Relaxed structures from a DFT study of C on Si's site in Si3N4 (P31c)

They can include metastable forms and reference structures, such as a clean host or a free molecule. Learned potentials proposed many of the starting structures, and made any amorphous part.

A periodic cell (CN48Si35, charge +1, net moment 1 μB), relaxed in HSE06:
84
Lattice="3.8763 -6.7139 5.6197 -7.7525 0 5.6197 -3.8763 -6.7139 -5.6197" pbc="T T T"
N -3.897 -6.687 -3.989
N -2.655 -8.822 -2.601
N -6.329 -6.694 -2.611
N -2.666 -4.601 -2.62
N -5.52 -4.412 -1.351
N -5.026 -9.342 -1.267
N -8.771 -6.428 -1.298
N -1.041 -6.443 -1.3
N -1.171 -2.611 -1.284
Si -3.527 -8.461 -1.161
N -3.864 -6.759 -1.151
Si -5.496 -6.157 -1.191
Si -2.584 -5.605 -1.196
N -1.648 -10.946 -1.106
N -0.164 -9.086 -0.171
C -1.428 -9.974 0.041
Si -6.187 -9.613 -0.005
Si -7.972 -7.277 -0.014
Si -0.275 -7.242 0.012
Si -5.221 -3.295 -0.028
Si -2.308 -2.897 -0.005
N -2.508 -8.947 0.201
N -6.325 -6.746 0.197
N -2.67 -4.591 0.192
N -1.167 -10.675 1.357
N -5.556 -9.037 1.52
N -8.786 -7.014 1.513
N -5.045 -4.128 1.513
N -1.686 -2.322 1.525
Si 0.302 -11.703 1.58
Si -2.532 -7.885 1.637
Si -10.323 -7.816 1.625
Si -5.496 -7.304 1.619
N -1.004 -7.037 1.557
N -3.847 -6.757 1.61
Si -3.556 -5.036 1.62
Si -1.637 -0.59 1.633
N -3.874 -11.199 2.483
N -7.769 -4.476 2.506
N 0.028 -4.448 2.551
Si -4.098 -12.891 2.793
Si -2.308 -10.534 2.751
Si -5.229 -10.166 2.789
Si -7.975 -6.167 2.783
Si -0.208 -6.127 2.839
Si -6.185 -3.836 2.808
Si -9.121 -3.448 2.823
Si -1.347 -3.435 2.815
Si 1.605 -3.783 2.874
N -6.5 -11.326 3.014
N -2.688 -8.87 3.023
N -6.331 -6.693 3.001
N 1.468 -6.575 3.048
N -2.614 -4.621 3.004
N -6.562 -2.146 3.015
N -5.086 -9.322 4.329
N -1.036 -6.42 4.34
Si -6.412 -12.321 4.431
Si -3.579 -8.421 4.448
N -3.89 -6.724 4.442
Si -5.521 -6.15 4.437
Si -2.569 -5.601 4.441
N -5.584 -4.415 4.356
Si -7.449 -1.692 4.443
Si 2.271 -6.043 4.522
N -0.001 -8.958 5.307
N -3.884 -2.252 5.315
Si -6.155 -9.656 5.637
Si -0.226 -7.272 5.614
Si -5.239 -3.281 5.638
N -6.489 -11.317 5.826
N -2.64 -8.857 5.819
N -6.361 -6.827 5.803
N 1.413 -6.725 5.84
N -2.688 -4.586 5.824
N -6.513 -2.105 5.83
N -1.037 -7.03 7.14
N -5.632 -9.023 7.168
Si -2.564 -7.855 7.245
N -3.885 -6.731 7.247
N -5.036 -4.096 7.188
Si -5.52 -7.277 7.278
Si -3.566 -5.026 7.252
N -3.877 -6.69 10.078

A periodic cell (CN48Si35, charge +2), relaxed in HSE06:
84
Lattice="3.8763 -6.7139 5.6197 -7.7525 0 5.6197 -3.8763 -6.7139 -5.6197" pbc="T T T"
N -3.872 -6.702 -3.998
N -2.661 -8.81 -2.589
N -6.334 -6.683 -2.612
N -2.663 -4.569 -2.606
N -5.553 -4.372 -1.364
N -8.756 -6.398 -1.298
N -1.059 -6.397 -1.285
N -5.015 -9.302 -1.245
Si -3.57 -8.347 -1.201
N -3.912 -6.669 -1.192
Si -5.533 -6.106 -1.194
Si -2.593 -5.57 -1.173
N -1.156 -2.603 -1.237
N -1.579 -11.089 -1.093
N -1.137 -8.948 -0.227
C -1.284 -10.326 -0.022
Si -6.181 -9.588 0.004
Si -7.972 -7.268 -0.009
Si -0.361 -7.299 0.015
Si -5.216 -3.289 -0.024
Si -2.306 -2.882 0.035
N -2.503 -8.599 0.164
N -6.337 -6.719 0.199
N -2.68 -4.566 0.217
N -1.168 -10.836 1.311
N -5.54 -9.011 1.528
N -8.791 -6.996 1.512
N -5.055 -4.104 1.522
Si 0.333 -11.73 1.611
Si -10.305 -7.825 1.627
Si -5.511 -7.271 1.621
N -1.018 -6.942 1.57
Si -3.565 -4.987 1.649
N -1.662 -2.32 1.556
Si -2.542 -7.745 1.684
N -3.887 -6.685 1.657
Si -1.624 -0.59 1.651
N -3.856 -11.192 2.424
N -7.767 -4.484 2.503
N 0.063 -4.445 2.644
Si -2.291 -10.526 2.706
Si -5.205 -10.177 2.749
Si -4.091 -12.878 2.778
Si -7.988 -6.175 2.806
Si -6.181 -3.847 2.822
Si -0.211 -6.129 2.859
Si 1.624 -3.757 2.868
Si -9.088 -3.46 2.905
Si -1.327 -3.422 2.851
N -6.494 -11.315 3.009
N -2.632 -8.847 2.981
N -6.353 -6.715 3.013
N 1.449 -6.65 3.032
N -2.606 -4.589 3.028
N -6.556 -2.155 3.027
N -4.945 -9.374 4.315
Si -6.405 -12.326 4.401
Si -3.481 -8.386 4.412
N -3.89 -6.72 4.448
N -1.046 -6.424 4.357
Si -5.546 -6.19 4.445
N -5.597 -4.443 4.377
Si 2.264 -6.202 4.497
Si -2.571 -5.582 4.452
Si -7.417 -1.713 4.463
N 0.002 -8.957 5.318
N -3.882 -2.245 5.321
Si -0.242 -7.282 5.628
Si -5.223 -3.295 5.641
Si -5.62 -9.852 5.749
N -6.487 -11.271 5.806
N -2.632 -8.847 5.824
N -6.403 -6.973 5.769
N 1.412 -6.768 5.845
N -2.68 -4.567 5.832
N -6.493 -2.122 5.844
N -5.51 -9.053 7.21
N -1.048 -7.024 7.15
N -3.892 -6.726 7.243
Si -3.558 -5.025 7.248
N -5.029 -4.099 7.202
Si -2.565 -7.855 7.259
Si -5.522 -7.295 7.253
N -3.852 -6.71 10.077

A periodic cell (CN48Si35, charge +1, net moment 1 μB), relaxed in HSE06:
84
Lattice="3.8763 -6.7139 5.6197 -7.7525 0 5.6197 -3.8763 -6.7139 -5.6197" pbc="T T T"
N -3.863 -6.725 -3.993
N -2.661 -8.816 -2.578
N -6.328 -6.684 -2.619
N -2.649 -4.583 -2.606
N -5.552 -4.365 -1.367
N -5.024 -9.298 -1.252
N -8.744 -6.429 -1.311
N -1.054 -6.393 -1.279
N -1.154 -2.616 -1.26
Si -3.58 -8.336 -1.196
N -3.917 -6.657 -1.201
Si -5.533 -6.098 -1.199
Si -2.587 -5.569 -1.176
N -1.536 -11.073 -1.099
N -1.177 -8.907 -0.197
C -1.171 -10.287 -0.023
Si -6.179 -9.599 0.006
Si -7.967 -7.277 -0.011
Si -0.371 -7.311 0.024
Si -5.218 -3.279 -0.03
Si -2.298 -2.885 0.018
N -2.553 -8.562 0.176
N -6.334 -6.722 0.196
N -2.678 -4.567 0.217
N -1.112 -10.819 1.317
N -5.542 -9.017 1.525
N -8.778 -7.022 1.518
N -5.051 -4.093 1.518
N -1.663 -2.325 1.547
Si 0.365 -11.756 1.601
Si -10.298 -7.844 1.631
Si -5.513 -7.276 1.623
N -1.025 -6.931 1.584
Si -3.566 -4.979 1.65
Si -1.616 -0.592 1.645
Si -2.556 -7.736 1.694
N -3.898 -6.671 1.671
N -3.845 -11.19 2.419
N -7.757 -4.489 2.509
N 0.068 -4.438 2.647
Si -2.274 -10.517 2.69
Si -4.085 -12.877 2.773
Si -5.196 -10.171 2.769
Si -7.99 -6.174 2.811
Si -6.181 -3.85 2.82
Si -9.09 -3.457 2.849
Si -1.325 -3.424 2.848
Si -0.201 -6.122 2.863
Si 1.64 -3.765 2.899
N -6.477 -11.329 3.021
N -2.645 -8.845 2.988
N -6.354 -6.717 3.014
N 1.462 -6.633 3.039
N -2.605 -4.592 3.032
N -6.546 -2.159 3.024
N -4.977 -9.38 4.319
Si -6.384 -12.34 4.426
Si -3.524 -8.421 4.428
N -1.04 -6.416 4.359
Si -5.545 -6.195 4.447
N -5.586 -4.447 4.376
N -3.892 -6.733 4.456
Si 2.291 -6.172 4.499
Si -2.574 -5.593 4.456
Si -7.418 -1.725 4.457
N 0.009 -8.954 5.31
N -3.878 -2.255 5.323
Si -6.007 -9.705 5.648
Si -0.23 -7.277 5.623
Si -5.219 -3.304 5.646
N -6.411 -11.36 5.844
N -2.621 -8.836 5.821
N -6.408 -6.956 5.778
N 1.425 -6.761 5.841
N -2.682 -4.576 5.839
N -6.494 -2.138 5.843
N -1.039 -7.026 7.144
N -5.555 -9.054 7.18
N -3.894 -6.734 7.248
N -5.02 -4.096 7.212
Si -2.561 -7.856 7.255
Si -5.527 -7.315 7.263
Si -3.553 -5.033 7.266
N -3.84 -6.728 10.077

A periodic cell (CN48Si35, charge +2), relaxed in DD-RSH-CAM:
84
Lattice="3.8763 -6.7139 5.6197 -7.7525 0 5.6197 -3.8763 -6.7139 -5.6197" pbc="T T T"
N -3.866 -6.699 -4.004
N -2.673 -8.815 -2.596
N -6.328 -6.67 -2.622
N -2.652 -4.578 -2.614
N -5.554 -4.371 -1.359
N -8.757 -6.4 -1.298
N -1.063 -6.404 -1.283
N -5.019 -9.299 -1.246
Si -3.574 -8.342 -1.205
N -3.914 -6.667 -1.2
Si -5.532 -6.107 -1.197
Si -2.596 -5.571 -1.176
N -1.157 -2.606 -1.236
N -1.585 -11.082 -1.079
N -1.161 -8.95 -0.222
C -1.29 -10.325 -0.013
Si -6.183 -9.588 0.005
Si -7.973 -7.271 -0.009
Si -0.371 -7.298 0.024
Si -5.213 -3.286 -0.02
Si -2.306 -2.88 0.038
N -2.517 -8.583 0.162
N -6.335 -6.731 0.193
N -2.692 -4.563 0.209
N -1.165 -10.835 1.314
N -5.542 -9.013 1.528
N -8.789 -6.998 1.513
N -5.056 -4.102 1.526
Si 0.339 -11.73 1.602
Si -10.304 -7.826 1.625
Si -5.511 -7.272 1.62
N -1.02 -6.943 1.579
Si -3.566 -4.987 1.646
N -1.662 -2.32 1.558
Si -1.619 -0.589 1.648
Si -2.547 -7.742 1.679
N -3.889 -6.683 1.655
N -3.856 -11.194 2.437
N -7.765 -4.487 2.522
Si -2.296 -10.522 2.714
N 0.061 -4.444 2.655
Si -4.089 -12.879 2.779
Si -5.198 -10.174 2.751
Si -7.991 -6.177 2.81
Si -6.182 -3.847 2.827
Si -0.206 -6.127 2.864
Si 1.619 -3.759 2.872
Si -9.084 -3.462 2.906
Si -1.327 -3.422 2.854
N -6.479 -11.322 3.001
N -2.642 -8.844 2.975
N -6.353 -6.705 3.007
N 1.456 -6.646 3.03
N -2.598 -4.599 3.021
N -6.566 -2.158 3.018
N -4.933 -9.383 4.321
Si -6.405 -12.328 4.396
Si -3.478 -8.386 4.412
N -3.889 -6.721 4.446
N -1.044 -6.423 4.359
Si -5.546 -6.194 4.441
N -5.594 -4.445 4.381
Si 2.268 -6.2 4.497
Si -2.57 -5.582 4.451
Si -7.418 -1.714 4.458
N 0.003 -8.956 5.334
N -3.882 -2.245 5.336
Si -0.238 -7.282 5.631
Si -5.222 -3.291 5.642
Si -5.611 -9.858 5.748
N -6.479 -11.272 5.799
N -2.618 -8.835 5.82
N -6.408 -6.976 5.767
N 1.419 -6.779 5.839
N -2.694 -4.564 5.828
N -6.486 -2.113 5.836
N -5.499 -9.06 7.205
N -1.045 -7.022 7.151
N -3.897 -6.725 7.239
Si -3.559 -5.025 7.25
N -5.03 -4.097 7.205
Si -2.565 -7.849 7.257
Si -5.523 -7.3 7.25
N -3.85 -6.712 10.074

A periodic cell (CN48Si35, charge +1, net moment 1 μB), relaxed in DD-RSH-CAM:
84
Lattice="3.8763 -6.7139 5.6197 -7.7525 0 5.6197 -3.8763 -6.7139 -5.6197" pbc="T T T"
N -3.866 -6.716 -4.002
N -2.683 -8.819 -2.593
N -6.323 -6.674 -2.622
N -2.64 -4.592 -2.621
N -5.552 -4.366 -1.358
N -5.033 -9.301 -1.256
N -8.747 -6.416 -1.3
N -1.049 -6.427 -1.275
N -1.152 -2.613 -1.259
Si -3.592 -8.341 -1.204
N -3.913 -6.66 -1.205
Si -5.528 -6.1 -1.198
Si -2.575 -5.579 -1.184
N -1.577 -11.086 -1.071
N -1.229 -8.948 -0.206
C -1.286 -10.327 -0.006
Si -6.18 -9.593 0.01
Si -0.341 -7.363 0.019
Si -7.965 -7.268 -0.004
Si -5.213 -3.277 -0.022
Si -2.293 -2.888 0.018
N -2.579 -8.592 0.178
N -6.326 -6.729 0.194
N -2.679 -4.57 0.204
N -1.152 -10.832 1.316
N -5.536 -9.018 1.526
N -8.777 -7.013 1.524
N -5.046 -4.095 1.523
N -1.661 -2.33 1.549
Si 0.359 -11.745 1.584
Si -10.3 -7.833 1.625
Si -5.507 -7.278 1.625
N -1.007 -6.971 1.576
Si -3.561 -4.986 1.641
Si -1.616 -0.596 1.647
Si -2.551 -7.747 1.688
N -3.889 -6.677 1.662
N -3.85 -11.193 2.436
N -7.751 -4.492 2.54
Si -2.293 -10.514 2.716
N 0.065 -4.449 2.652
Si -4.085 -12.875 2.783
Si -5.189 -10.161 2.781
Si -7.982 -6.176 2.82
Si -6.177 -3.847 2.827
Si -9.084 -3.452 2.844
Si -1.324 -3.43 2.847
Si -0.197 -6.137 2.856
Si 1.624 -3.762 2.884
N -6.468 -11.325 3.012
N -2.642 -8.842 2.987
N -6.34 -6.704 3.013
N 1.467 -6.634 3.036
N -2.594 -4.606 3.019
N -6.55 -2.156 3.018
N -4.945 -9.38 4.32
Si -6.386 -12.318 4.428
Si -3.514 -8.415 4.428
N -1.03 -6.419 4.359
Si -5.531 -6.184 4.448
N -5.571 -4.436 4.377
N -3.881 -6.727 4.452
Si 2.285 -6.201 4.498
Si -2.566 -5.593 4.452
Si -7.415 -1.719 4.451
N 0.014 -8.959 5.328
N -3.876 -2.245 5.342
Si -6.028 -9.64 5.631
Si -0.232 -7.286 5.63
Si -5.214 -3.292 5.648
N -6.46 -11.308 5.819
N -2.6 -8.818 5.816
N -6.39 -6.915 5.789
N 1.427 -6.78 5.839
N -2.688 -4.569 5.828
N -6.485 -2.122 5.836
N -5.523 -9.045 7.184
N -1.033 -7.023 7.151
N -3.884 -6.723 7.249
N -5.017 -4.089 7.217
Si -2.558 -7.85 7.255
Si -5.511 -7.312 7.261
Si -3.546 -5.026 7.262
N -3.838 -6.718 10.072

A periodic cell (CN48Si35), relaxed in DD-RSH-CAM:
84
Lattice="3.8763 -6.7139 5.6197 -7.7525 0 5.6197 -3.8763 -6.7139 -5.6197" pbc="T T T"
N -3.895 -6.686 -3.991
N -2.671 -8.827 -2.613
N -6.331 -6.689 -2.615
N -2.655 -4.61 -2.627
N -5.022 -9.34 -1.259
N -8.775 -6.427 -1.287
N -1.036 -6.438 -1.287
N -5.525 -4.41 -1.349
N -1.169 -2.617 -1.281
Si -3.512 -8.46 -1.157
N -3.86 -6.757 -1.155
Si -5.491 -6.154 -1.196
Si -2.568 -5.607 -1.199
N -1.655 -10.956 -1.105
C -1.355 -9.924 0.04
Si -6.185 -9.615 0.003
Si -7.97 -7.277 -0.006
Si -0.283 -7.341 0.002
Si -5.222 -3.292 -0.028
Si -2.307 -2.896 -0.002
N -2.48 -8.922 0.195
N -6.319 -6.757 0.189
N -2.684 -4.586 0.187
N -1.175 -10.69 1.365
N -5.558 -9.041 1.529
N -8.781 -7.015 1.519
N -5.045 -4.126 1.514
N -1.684 -2.323 1.531
Si 0.285 -11.688 1.577
Si -2.515 -7.877 1.638
Si -10.323 -7.813 1.625
Si -5.495 -7.306 1.619
N -1.009 -7.017 1.555
N -3.847 -6.757 1.61
Si -3.555 -5.038 1.619
Si -1.633 -0.587 1.63
N -3.878 -11.196 2.501
N -7.768 -4.481 2.517
N 0.031 -4.447 2.56
Si -2.302 -10.535 2.732
Si -4.103 -12.881 2.803
Si -5.232 -10.167 2.809
Si -7.978 -6.169 2.803
Si -0.206 -6.129 2.827
Si -6.19 -3.844 2.811
Si -9.121 -3.448 2.811
Si -1.337 -3.437 2.823
Si 1.61 -3.788 2.895
N -6.494 -11.342 3.007
N -2.703 -8.873 3.015
N -6.325 -6.68 2.994
N 1.469 -6.574 3.041
N -2.608 -4.622 3.002
N -6.565 -2.151 3.01
N -5.088 -9.327 4.34
N -1.031 -6.419 4.34
Si -6.422 -12.313 4.442
Si -3.591 -8.431 4.445
N -3.89 -6.726 4.44
Si -5.527 -6.16 4.445
Si -2.567 -5.606 4.438
N -5.582 -4.416 4.359
Si -7.45 -1.692 4.439
Si 2.267 -6.028 4.518
N 0 -8.957 5.321
N -3.88 -2.252 5.325
N -7.908 -9.072 5.382
Si -6.248 -9.611 5.624
Si -0.226 -7.272 5.618
Si -5.234 -3.282 5.641
N -6.512 -11.302 5.821
N -2.631 -8.846 5.813
N -6.363 -6.855 5.794
N 1.416 -6.741 5.833
N -2.696 -4.586 5.819
N -6.503 -2.098 5.822
N -1.036 -7.028 7.146
N -5.613 -9.03 7.165
Si -2.567 -7.853 7.243
N -3.888 -6.73 7.244
N -5.04 -4.092 7.19
Si -5.524 -7.294 7.272
Si -3.571 -5.026 7.253
N -3.881 -6.694 10.077

A periodic cell (CN48Si35, charge -1, net moment 1 μB), relaxed in DD-RSH-CAM:
84
Lattice="3.8763 -6.7139 5.6197 -7.7525 0 5.6197 -3.8763 -6.7139 -5.6197" pbc="T T T"
N -3.898 -6.685 -3.992
N -2.661 -8.876 -2.63
N -6.328 -6.683 -2.622
N -2.643 -4.627 -2.629
N -1.62 -11.239 -1.446
N -4.984 -9.371 -1.258
N -8.795 -6.409 -1.286
N -1.031 -6.416 -1.278
N -5.539 -4.422 -1.305
N -1.16 -2.657 -1.282
Si -5.482 -6.173 -1.193
Si -2.575 -5.611 -1.193
Si -3.454 -8.505 -1.146
N -3.848 -6.783 -1.149
N -0.112 -8.951 -0.06
Si -6.17 -9.617 -0.011
Si -7.983 -7.271 -0.018
Si -5.225 -3.285 -0.017
Si -2.309 -2.893 -0.002
Si -0.266 -7.238 0.05
N -6.328 -6.756 0.19
N -2.7 -4.58 0.186
N -2.472 -8.838 0.286
C -1.269 -9.639 0.394
N -1.131 -10.568 1.514
N -5.561 -9.036 1.524
N -8.782 -7.027 1.52
N -5.046 -4.11 1.514
N -1.678 -2.326 1.531
Si 0.26 -11.674 1.585
Si -10.327 -7.833 1.629
Si -5.514 -7.3 1.624
N -1.071 -6.943 1.559
N -3.892 -6.712 1.645
Si -3.56 -5.013 1.63
Si -1.637 -0.585 1.608
Si -2.556 -7.807 1.679
N -3.867 -11.176 2.529
N -7.761 -4.498 2.499
N 0.012 -4.488 2.467
Si -4.105 -12.867 2.81
Si -2.303 -10.496 2.803
Si -5.238 -10.162 2.811
Si -7.986 -6.177 2.805
Si -0.205 -6.155 2.825
Si 1.616 -3.876 2.818
Si -6.194 -3.843 2.789
Si -9.11 -3.468 2.801
Si -1.308 -3.458 2.807
N -6.488 -11.347 2.985
N 1.368 -6.833 3.005
N -6.339 -6.69 3.004
N -2.619 -4.603 3.013
N -6.561 -2.163 3.001
N -2.716 -8.832 3.05
N -5.11 -9.311 4.341
N -1.035 -6.415 4.345
N -5.573 -4.405 4.317
Si -6.48 -12.315 4.428
Si -5.523 -6.139 4.439
Si 2.24 -6.138 4.377
Si -2.561 -5.594 4.441
Si -7.442 -1.725 4.435
Si -3.61 -8.414 4.468
N -3.892 -6.709 4.452
N -0.008 -8.959 5.322
N -3.86 -2.238 5.287
Si -6.252 -9.613 5.635
Si -0.216 -7.267 5.615
Si -5.215 -3.271 5.591
N -6.56 -11.296 5.81
N -2.635 -8.838 5.822
N -6.346 -6.787 5.803
N 1.429 -6.772 5.801
N -2.683 -4.583 5.821
N -6.486 -2.104 5.81
N -5.535 -9.07 7.133
N -1.032 -7.02 7.149
N -5.041 -4.1 7.086
Si -5.528 -7.337 7.248
N -3.896 -6.732 7.246
Si -3.593 -5.021 7.245
Si -2.568 -7.843 7.251
N -3.878 -6.762 10.051

A periodic cell (CN48Si35, charge -2), relaxed in DD-RSH-CAM:
84
Lattice="3.8763 -6.7139 5.6197 -7.7525 0 5.6197 -3.8763 -6.7139 -5.6197" pbc="T T T"
N -3.902 -6.691 -4.013
N -2.666 -8.861 -2.658
N -6.332 -6.684 -2.629
N -2.637 -4.635 -2.648
N -1.577 -11.229 -1.453
N -5.031 -9.341 -1.295
N -8.8 -6.417 -1.282
N -1.011 -6.404 -1.299
N -5.558 -4.446 -1.264
N -1.161 -2.665 -1.293
Si -3.482 -8.502 -1.184
N -3.852 -6.772 -1.192
Si -5.48 -6.186 -1.191
Si -2.568 -5.617 -1.211
Si -6.173 -9.615 -0.02
N -0.141 -8.894 0.044
Si -7.973 -7.277 -0.019
Si -5.228 -3.302 -0.001
Si -2.319 -2.906 -0.016
Si -0.24 -7.176 0.059
N -2.607 -8.896 0.207
N -6.313 -6.785 0.19
N -2.704 -4.589 0.167
C -1.289 -9.337 0.836
N -1.181 -10.657 1.543
N -5.579 -9.055 1.525
N -8.778 -7.026 1.51
N -1.085 -6.786 1.505
N -5.021 -4.135 1.519
N -1.689 -2.328 1.511
Si 0.232 -11.674 1.574
Si -2.381 -7.976 1.639
Si -10.329 -7.829 1.61
Si -5.451 -7.318 1.618
N -3.828 -6.777 1.647
Si -3.533 -5.088 1.617
Si -1.643 -0.587 1.595
N -7.748 -4.498 2.481
N 0.027 -4.453 2.498
N -3.884 -11.19 2.56
Si -4.113 -12.876 2.812
Si -2.313 -10.529 2.847
Si -5.244 -10.159 2.821
Si -7.965 -6.18 2.789
Si -0.211 -6.123 2.804
Si -6.177 -3.851 2.777
Si 1.634 -3.854 2.832
Si -9.106 -3.477 2.786
Si -1.326 -3.453 2.796
N -6.489 -11.353 2.98
N 1.363 -6.815 2.994
N -6.315 -6.69 2.985
N -2.617 -4.61 3.003
N -6.552 -2.168 2.997
N -2.724 -8.873 3.096
N -1.028 -6.413 4.334
N -5.566 -4.404 4.31
Si -6.489 -12.311 4.428
N -5.152 -9.301 4.353
Si -5.503 -6.137 4.42
Si 2.242 -6.124 4.367
Si -2.557 -5.602 4.426
Si -7.444 -1.73 4.423
Si -3.626 -8.429 4.474
N -3.883 -6.717 4.46
N -0.016 -8.966 5.315
N -3.868 -2.242 5.28
Si -0.217 -7.272 5.601
Si -5.218 -3.272 5.586
Si -6.307 -9.592 5.654
N -6.58 -11.285 5.804
N -2.644 -8.853 5.835
N -6.315 -6.754 5.795
N 1.426 -6.775 5.785
N -2.684 -4.586 5.808
N -6.49 -2.107 5.796
N -5.526 -9.063 7.135
N -1.032 -7.027 7.141
N -5.035 -4.093 7.082
Si -2.57 -7.848 7.247
Si -5.526 -7.33 7.244
N -3.892 -6.732 7.247
Si -3.59 -5.021 7.239
N -3.879 -6.768 10.045

A periodic cell (CN48Si35, charge +1, net moment 1 μB), relaxed in DD-RSH-CAM:
84
Lattice="3.8763 -6.7139 5.6197 -7.7525 0 5.6197 -3.8763 -6.7139 -5.6197" pbc="T T T"
N -3.895 -6.688 -3.995
N -2.662 -8.824 -2.609
N -6.326 -6.687 -2.617
N -2.659 -4.609 -2.628
N -5.028 -9.343 -1.264
N -8.77 -6.429 -1.295
N -1.04 -6.444 -1.3
N -5.522 -4.41 -1.347
N -1.174 -2.611 -1.281
Si -3.529 -8.462 -1.167
N -3.864 -6.76 -1.156
Si -5.496 -6.155 -1.195
Si -2.585 -5.606 -1.2
N -1.646 -10.943 -1.106
N -0.165 -9.085 -0.164
C -1.431 -9.975 0.047
Si -6.189 -9.613 -0.001
Si -7.971 -7.279 -0.01
Si -0.276 -7.226 0.02
Si -5.22 -3.292 -0.024
Si -2.31 -2.896 0
N -2.502 -8.94 0.195
N -6.321 -6.755 0.19
N -2.679 -4.589 0.185
N -1.166 -10.671 1.363
N -5.556 -9.04 1.523
N -8.784 -7.012 1.515
N -5.047 -4.127 1.516
N -1.684 -2.324 1.529
Si 0.299 -11.704 1.577
Si -2.532 -7.884 1.638
Si -10.321 -7.815 1.621
Si -5.495 -7.306 1.615
N -1.002 -7.041 1.562
N -3.847 -6.757 1.606
Si -3.557 -5.036 1.617
Si -1.634 -0.591 1.631
N -3.875 -11.199 2.496
N -7.77 -4.476 2.517
N 0.027 -4.45 2.562
Si -4.097 -12.888 2.798
Si -2.311 -10.534 2.753
Si -5.227 -10.17 2.791
Si -7.974 -6.163 2.785
Si -0.207 -6.126 2.846
Si -6.189 -3.836 2.811
Si -9.121 -3.45 2.827
Si -1.345 -3.438 2.819
Si 1.601 -3.783 2.875
N -6.496 -11.332 3.008
N -2.698 -8.872 3.017
N -6.329 -6.686 2.995
N 1.47 -6.569 3.045
N -2.607 -4.629 2.998
N -6.573 -2.147 3.008
N -5.086 -9.323 4.329
N -1.035 -6.422 4.344
Si -6.411 -12.323 4.427
Si -3.579 -8.42 4.445
N -3.891 -6.724 4.438
Si -5.52 -6.149 4.433
Si -2.568 -5.603 4.438
N -5.583 -4.413 4.358
Si -7.451 -1.692 4.44
Si 2.271 -6.043 4.522
N -0.001 -8.957 5.32
N -3.883 -2.251 5.326
Si -6.142 -9.664 5.643
Si -0.225 -7.274 5.62
Si -5.237 -3.278 5.64
N -6.499 -11.316 5.818
N -2.635 -8.849 5.814
N -6.358 -6.834 5.798
N 1.416 -6.734 5.835
N -2.696 -4.585 5.817
N -6.507 -2.098 5.822
N -1.035 -7.028 7.144
N -5.635 -9.024 7.172
Si -2.563 -7.852 7.243
N -3.886 -6.729 7.243
Si -3.568 -5.025 7.249
N -5.038 -4.095 7.189
Si -5.518 -7.277 7.277
N -3.877 -6.69 10.075
